Relaxed structures: LiCaMgSiN3

In LiCaMgSiN3, one N atom in 12 (4-fold site) was replaced by C, O or S. All runs used one cell of 28 atoms, in which the atoms and the lattice relaxed.

LiCaMgSiN3 (C2/m), relaxed in HSE06:
{"group": "C2/m", "cell": {"a": 5.549, "b": 9.824, "c": 5.97, "beta": 96.96}, "sites": [["Ca", "4g", 0, 0.1796, 0], ["Li", "4i", 0.1821, 0, 0.4112], ["Mg", "4h", 0, 0.2644, 0.5], ["N", "4i", 0.1915, 0.5, 0.8895], ["N", "8j", 0.2459, 0.3551, 0.3102], ["Si", "4i", 0.1297, 0.5, 0.1783]]}

LiCaMgSiN3 (C2/m), relaxed in r2SCANh:
{"group": "C2/m", "cell": {"a": 5.54, "b": 9.801, "c": 5.971, "beta": 97.04}, "sites": [["Ca", "4g", 0, 0.1805, 0], ["Li", "4i", 0.1801, 0, 0.4103], ["Mg", "4h", 0, 0.2648, 0.5], ["N", "4i", 0.1916, 0.5, 0.8898], ["N", "8j", 0.2463, 0.3549, 0.3102], ["Si", "4i", 0.1299, 0.5, 0.1783]]}

C substituting for N (4-fold site) in LiCaMgSiN3 (C2/m), 1 in 12, spin-polarized, relaxed in HSE06:
28
Lattice="-5.5546 0.0186 -0.0119 -2.7934 4.9622 -0.0699 1.4893 0.1501 -11.9715" pbc="T T T"
Ca -4.052 1.937 -11.956
N -2.434 0.209 -11.379
Si -0.715 0.174 -10.958
C -2.923 3.643 -10.187
N -0.072 1.491 -10.075
Li -6.167 5.047 -9.617
Mg -1.642 2.368 -9.013
Mg -4.429 2.713 -8.9
Li -2.771 5.057 -8.451
N -5.986 3.6 -7.87
N -3.155 1.5 -7.82
Si -5.426 5.03 -7.104
N -3.692 5.012 -6.69
Ca -2.06 3.239 -6.066
Ca -4.821 1.829 -5.948
N -5.984 5.034 -5.393
Si -4.253 5.001 -4.983
N -3.721 3.559 -4.21
N -0.894 1.452 -4.117
Li -4.108 0.074 -3.547
Mg -2.418 2.411 -3.082
Mg -5.199 2.694 -3.015
Li -0.719 0.073 -2.49
N -6.718 3.667 -2
N -3.898 1.557 -1.872
Si -3.359 0.106 -1.121
N -1.634 0.105 -0.703
Ca -2.774 3.251 -0.181

C substituting for N (4-fold site) in LiCaMgSiN3 (C2/m), 1 in 12, spin-polarized, relaxed in PBEsol:
28
Lattice="-5.539 0.0181 -0.0057 -2.7851 4.9525 -0.0751 1.4986 0.1698 -11.9932" pbc="T T T"
Ca -4.022 1.96 -11.953
N -2.422 0.227 -11.392
Si -0.691 0.172 -10.971
C -2.873 3.641 -10.213
N -0.04 1.5 -10.088
Li -6.187 5.034 -9.672
Mg -1.633 2.352 -9.035
Mg -4.398 2.754 -8.919
Li -2.702 5.056 -8.453
N -5.981 3.6 -7.877
N -3.158 1.522 -7.82
Si -5.409 5.036 -7.119
N -3.666 5.012 -6.711
Ca -2.053 3.242 -6.087
Ca -4.803 1.837 -5.951
N -5.97 5.035 -5.398
Si -4.23 4.992 -4.992
N -3.696 3.536 -4.237
N -0.86 1.449 -4.117
Li -4.127 0.084 -3.571
Mg -2.408 2.39 -3.095
Mg -5.182 2.72 -3.009
Li -0.677 0.079 -2.469
N -6.727 3.678 -2.014
N -3.894 1.585 -1.853
Si -3.355 0.119 -1.119
N -1.62 0.104 -0.706
Ca -2.773 3.249 -0.195

C substituting for N (4-fold site) in LiCaMgSiN3 (C2/m), 1 in 12, spin-polarized, relaxed in r2SCAN:
28
Lattice="-5.556 0.0183 -0.0073 -2.7939 4.9582 -0.0637 1.4997 0.1402 -11.9981" pbc="T T T"
Ca -4.043 1.937 -11.984
N -2.427 0.202 -11.404
Si -0.703 0.166 -10.978
C -2.908 3.638 -10.195
N -0.069 1.497 -10.104
Li -6.168 5.029 -9.639
Mg -1.639 2.356 -9.023
Mg -4.422 2.708 -8.921
Li -2.753 5.047 -8.46
N -5.979 3.578 -7.869
N -3.158 1.485 -7.84
Si -5.423 5.015 -7.111
N -3.686 5.002 -6.696
Ca -2.055 3.226 -6.064
Ca -4.819 1.827 -5.964
N -5.982 5.026 -5.396
Si -4.248 4.997 -4.985
N -3.712 3.557 -4.208
N -0.892 1.457 -4.129
Li -4.113 0.07 -3.555
Mg -2.415 2.403 -3.079
Mg -5.196 2.694 -3.019
Li -0.708 0.073 -2.487
N -6.717 3.652 -1.989
N -3.902 1.549 -1.877
Si -3.36 0.101 -1.12
N -1.632 0.102 -0.702
Ca -2.774 3.241 -0.166

C substituting for N (4-fold site) in LiCaMgSiN3 (C2/m), 1 in 12, spin-polarized, relaxed in r2SCANh:
28
Lattice="-5.5474 0.0181 -0.0075 -2.7893 4.949 -0.0636 1.4968 0.1398 -11.9739" pbc="T T T"
Ca -4.038 1.932 -11.962
N -2.423 0.201 -11.382
Si -0.704 0.169 -10.958
C -2.909 3.632 -10.175
N -0.069 1.494 -10.085
Li -6.154 5.023 -9.614
Mg -1.635 2.352 -9.004
Mg -4.417 2.7 -8.9
Li -2.75 5.037 -8.444
N -5.971 3.574 -7.855
N -3.151 1.482 -7.823
Si -5.414 5.006 -7.096
N -3.681 4.992 -6.683
Ca -2.052 3.22 -6.052
Ca -4.811 1.823 -5.952
N -5.972 5.016 -5.385
Si -4.242 4.987 -4.975
N -3.707 3.552 -4.199
N -0.891 1.454 -4.122
Li -4.107 0.069 -3.546
Mg -2.412 2.399 -3.073
Mg -5.188 2.687 -3.014
Li -0.707 0.072 -2.485
N -6.705 3.644 -1.985
N -3.896 1.544 -1.876
Si -3.355 0.1 -1.119
N -1.631 0.102 -0.701
Ca -2.767 3.234 -0.165

O substituting for N (4-fold site) in LiCaMgSiN3 (C2/m), 1 in 12, spin-polarized, relaxed in HSE06:
28
Lattice="-5.5528 -0.0319 0.0325 -2.7483 4.8306 0.0477 1.5827 -0.0669 -11.9512" pbc="T T T"
N -5.087 4.673 -11.249
Si -3.389 4.716 -10.726
O -2.764 3.145 -10.279
N 0.05 1.307 -10.077
Li -3.193 -0.002 -9.478
Mg -1.544 2.116 -8.914
Mg -4.367 2.649 -8.923
Li 0.22 0.087 -8.272
N -3.16 1.453 -7.77
N -6.001 3.42 -7.779
Si -2.609 -0.007 -7.044
N -0.882 0.011 -6.595
Ca -2.017 3.063 -5.956
Ca -4.787 1.739 -5.893
N -3.166 -0.032 -5.315
Si -1.44 -0.025 -4.898
N -0.864 1.364 -4.079
N -3.658 3.37 -4.084
Li -4.09 -0.04 -3.496
Mg -2.364 2.242 -2.972
Mg -5.145 2.5 -2.937
Li -3.466 4.778 -2.4
N -3.847 1.375 -1.81
N -6.638 3.371 -1.804
Si -6.07 4.77 -0.99
N -4.366 4.777 -0.53
Ca -5.53 1.64 0.013
Ca -2.718 3.022 -0.033

O substituting for N (4-fold site) in LiCaMgSiN3 (C2/m), 1 in 12, spin-polarized, relaxed in PBEsol:
28
Lattice="-5.5424 -0.0386 0.0361 -2.7373 4.8196 0.0453 1.5872 -0.0545 -11.9742" pbc="T T T"
N -5.074 4.67 -11.261
Si -3.36 4.712 -10.752
O -2.756 3.125 -10.302
N 0.082 1.302 -10.082
Li -3.238 0.017 -9.516
Mg -1.536 2.1 -8.936
Mg -4.357 2.667 -8.931
Li 0.261 0.084 -8.266
N -3.157 1.479 -7.765
N -6.005 3.428 -7.808
Si -2.601 0.003 -7.062
N -0.863 0.021 -6.614
Ca -2.004 3.055 -5.982
Ca -4.769 1.733 -5.891
N -3.161 -0.039 -5.322
Si -1.425 -0.033 -4.907
N -0.831 1.35 -4.078
N -3.63 3.335 -4.115
Li -4.111 -0.039 -3.526
Mg -2.351 2.214 -2.982
Mg -5.13 2.514 -2.939
Li -3.42 4.761 -2.384
N -3.845 1.397 -1.791
N -6.642 3.367 -1.81
Si -6.06 4.765 -0.991
N -4.342 4.766 -0.533
Ca -5.515 1.638 0.02
Ca -2.706 3.016 -0.043

O substituting for N (4-fold site) in LiCaMgSiN3 (C2/m), 1 in 12, spin-polarized, relaxed in r2SCAN:
28
Lattice="-5.5528 -0.0339 0.0341 -2.7465 4.8273 0.048 1.5859 -0.0651 -11.9737" pbc="T T T"
N -5.088 4.671 -11.269
Si -3.387 4.717 -10.739
O -2.759 3.14 -10.287
N 0.062 1.311 -10.095
Li -3.205 0.005 -9.503
Mg -1.539 2.108 -8.932
Mg -4.363 2.656 -8.94
Li 0.234 0.076 -8.285
N -3.158 1.461 -7.781
N -6.003 3.421 -7.799
Si -2.606 -0.005 -7.062
N -0.876 0.01 -6.609
Ca -2.012 3.054 -5.968
Ca -4.784 1.742 -5.904
N -3.166 -0.035 -5.327
Si -1.437 -0.028 -4.907
N -0.86 1.362 -4.086
N -3.653 3.362 -4.093
Li -4.096 -0.04 -3.509
Mg -2.362 2.236 -2.976
Mg -5.143 2.499 -2.942
Li -3.456 4.773 -2.395
N -3.848 1.375 -1.812
N -6.64 3.366 -1.806
Si -6.07 4.766 -0.99
N -4.364 4.77 -0.525
Ca -5.53 1.645 0.014
Ca -2.717 3.016 -0.03

O substituting for N (4-fold site) in LiCaMgSiN3 (C2/m), 1 in 12, spin-polarized, relaxed in r2SCANh:
28
Lattice="-5.5437 -0.0334 0.0361 -2.7424 4.8159 0.0499 1.5878 -0.0672 -11.9519" pbc="T T T"
N -5.073 4.659 -11.247
Si -3.378 4.702 -10.716
O -2.75 3.13 -10.269
N 0.063 1.307 -10.078
Li -3.194 0.002 -9.482
Mg -1.534 2.102 -8.914
Mg -4.353 2.649 -8.922
Li 0.238 0.076 -8.269
N -3.151 1.453 -7.767
N -5.99 3.41 -7.779
Si -2.601 -0.007 -7.046
N -0.876 0.009 -6.595
Ca -2.007 3.045 -5.953
Ca -4.775 1.74 -5.892
N -3.158 -0.035 -5.316
Si -1.433 -0.027 -4.897
N -0.859 1.361 -4.08
N -3.646 3.356 -4.082
Li -4.087 -0.039 -3.499
Mg -2.357 2.231 -2.969
Mg -5.134 2.494 -2.934
Li -3.446 4.761 -2.391
N -3.842 1.37 -1.808
N -6.627 3.356 -1.798
Si -6.059 4.754 -0.984
N -4.358 4.758 -0.522
Ca -5.522 1.641 0.016
Ca -2.713 3.006 -0.028

S substituting for N (4-fold site) in LiCaMgSiN3 (C2/m), 1 in 12, spin-polarized, relaxed in HSE06:
28
Lattice="-5.5985 0.0479 0.041 -2.8417 4.9778 -0.0514 1.6169 0.16 -12.2966" pbc="T T T"
N -2.346 0.356 -11.784
Si -0.683 0.572 -11.309
N -0.036 1.992 -10.682
S -2.71 3.744 -10.398
Li -5.987 4.961 -9.922
Mg -4.492 2.687 -9.054
Mg -1.516 2.026 -8.985
Li -2.479 4.94 -8.347
N -3.331 1.352 -7.989
N -6.022 3.421 -7.811
Si -5.486 4.951 -7.214
N -3.747 4.984 -6.764
Ca -4.867 1.844 -6.063
Ca -2.064 3.213 -6.042
N -6.038 5.06 -5.476
Si -4.309 5.047 -5.062
N -0.941 1.527 -4.258
N -3.732 3.654 -4.221
Li -4.09 0.095 -3.602
Mg -2.43 2.454 -3.136
Mg -5.219 2.721 -3.104
Li -0.751 0.133 -2.579
N -3.911 1.539 -2.004
N -6.701 3.659 -1.991
Si -3.349 0.133 -1.183
N -1.643 0.17 -0.697
Ca -2.698 3.316 -0.23
Ca -5.567 1.891 -0.094

S substituting for N (4-fold site) in LiCaMgSiN3 (C2/m), 1 in 12, spin-polarized, relaxed in PBEsol (doubtful):
28
Lattice="-5.5548 0.0098 -0.021 -2.786 5.025 -0.0777 1.4692 0.1601 -12.2835" pbc="T T T"
N -2.515 0.368 -11.788
Si -0.832 0.634 -11.421
N -0.261 2.044 -10.697
S -2.941 3.902 -10.319
Li -5.964 4.872 -9.961
Mg -4.54 2.487 -9.142
Mg -1.593 2.13 -9.01
Li -2.363 4.87 -8.276
N -3.269 1.203 -8.169
N -5.972 3.394 -7.887
Si -5.398 4.918 -7.276
N -3.673 4.958 -6.792
Ca -4.847 1.779 -6.173
Ca -2.031 3.268 -5.974
N -5.998 5.094 -5.561
Si -1.483 0.076 -5.015
N -0.968 1.583 -4.317
N -3.693 3.732 -4.2
Li -4.12 0.089 -3.675
Mg -5.213 2.743 -3.184
Mg -2.45 2.463 -3.105
Li -0.743 0.144 -2.569
N -3.978 1.488 -2.084
N -6.69 3.636 -2.011
Si -3.396 0.102 -1.24
N -1.664 0.178 -0.769
Ca -5.555 1.934 -0.186
Ca -2.737 3.455 -0.184

S substituting for N (4-fold site) in LiCaMgSiN3 (C2/m), 1 in 12, spin-polarized, relaxed in r2SCAN:
28
Lattice="-5.6032 0.0501 0.0393 -2.8461 4.9767 -0.0516 1.6143 0.1575 -12.3073" pbc="T T T"
N -2.365 0.353 -11.795
Si -0.7 0.567 -11.302
N -0.04 1.988 -10.679
S -2.711 3.73 -10.405
Li -5.997 4.955 -9.944
Mg -4.494 2.696 -9.062
Mg -1.523 2.022 -8.995
Li -2.47 4.941 -8.361
N -3.338 1.352 -8.001
N -6.029 3.414 -7.818
Si -5.492 4.949 -7.228
N -3.748 4.987 -6.779
Ca -4.866 1.849 -6.069
Ca -2.065 3.205 -6.049
N -6.044 5.061 -5.485
Si -4.313 5.047 -5.071
N -0.94 1.529 -4.263
N -3.735 3.652 -4.231
Li -4.099 0.096 -3.61
Mg -2.434 2.452 -3.142
Mg -5.225 2.725 -3.108
Li -0.751 0.134 -2.575
N -3.917 1.544 -2.006
N -6.712 3.66 -1.995
Si -3.357 0.136 -1.182
N -1.65 0.172 -0.689
Ca -2.71 3.308 -0.233
Ca -5.581 1.898 -0.091

S substituting for N (4-fold site) in LiCaMgSiN3 (C2/m), 1 in 12, spin-polarized, relaxed in r2SCANh:
28
Lattice="-5.5939 0.0496 0.0431 -2.841 4.9639 -0.0493 1.6201 0.1566 -12.289" pbc="T T T"
N -2.345 0.351 -11.776
Si -0.684 0.561 -11.288
N -0.029 1.977 -10.662
S -2.695 3.719 -10.388
Li -5.985 4.95 -9.92
Mg -1.513 2.014 -8.978
Mg -4.482 2.696 -9.044
Li -2.464 4.93 -8.345
N -3.329 1.353 -7.982
N -6.017 3.407 -7.801
Si -5.48 4.938 -7.211
N -3.741 4.974 -6.762
Ca -4.857 1.846 -6.054
Ca -2.061 3.194 -6.04
N -6.03 5.047 -5.471
Si -4.304 5.033 -5.059
N -0.936 1.523 -4.254
N -3.727 3.64 -4.221
Li -4.093 0.095 -3.601
Mg -2.428 2.444 -3.135
Mg -5.214 2.718 -3.1
Li -0.743 0.132 -2.573
N -3.909 1.538 -2
N -6.698 3.649 -1.987
Si -3.348 0.134 -1.179
N -1.645 0.169 -0.69
Ca -2.702 3.296 -0.231
Ca -5.568 1.894 -0.089
